Relaxed structures: NaGa4

One point defect at a time was put into NaGa4: Na vacancy; Ga vacancy (4-fold site); B interstitial. The perfect cell has 25 atoms. Its lattice was held, and the atoms relaxed.

NaGa4 (I4/mmm), relaxed in PBEsol (GPAW):
{"group": "I4/mmm", "cell": {"a": 4.201, "c": 11.249}, "sites": [["Ga", "4d", 0, 0.5, 0.25], ["Ga", "4e", 0, 0, 0.3896], ["Na", "2a", 0, 0, 0]]}

A neutral Na vacancy in NaGa4 (I4/mmm), 25-atom cell, relaxed in PBEsol (GPAW):
{"group": "I4/m", "cell": {"a": 9.394, "c": 11.249}, "sites": [["Ga", "4d", 0, 0.5, 0.25], ["Ga", "4e", 0, 0, 0.3901], ["Ga", "16i", 0.098, 0.7065, 0.1096], ["Ga", "16i", 0.0999, 0.2014, 0.252], ["Na", "8h", 0.0979, 0.6984, 0.5]]}

A neutral Ga vacancy (4-fold site) in NaGa4 (I4/mmm), 25-atom cell, relaxed in PBEsol (GPAW):
{"group": "I-4", "cell": {"a": 9.394, "c": 11.249}, "sites": [["Ga", "2d", 0, 0.5, 0.75], ["Ga", "4e", 0, 0, 0.3886], ["Ga", "8g", 0.0938, 0.2024, 0.7512], ["Ga", "8g", 0.098, 0.2055, 0.2496], ["Ga", "8g", 0.0997, 0.6981, 0.1165], ["Ga", "8g", 0.1034, 0.6994, 0.8929], ["Na", "2a", 0, 0, 0], ["Na", "8g", 0.1005, 0.6995, 0.4975]]}

A neutral B interstitial in NaGa4 (I4/mmm), 25-atom cell, relaxed in PBEsol (GPAW):
{"group": "I4", "cell": {"a": 9.394, "c": 11.249}, "sites": [["B", "2a", 0, 0, 0.338], ["Ga", "2a", 0, 0, 0.164], ["Ga", "2a", 0, 0, 0.955], ["Ga", "4b", 0, 0.5, 0.3548], ["Ga", "8c", 0.097, 0.2112, 0.836], ["Ga", "8c", 0.0987, 0.203, 0.3795], ["Ga", "8c", 0.1139, 0.6825, 0.4998], ["Ga", "8c", 0.1194, 0.6866, 0.7165], ["Na", "2a", 0, 0, 0.6037], ["Na", "8c", 0.1072, 0.6893, 0.1019]]}
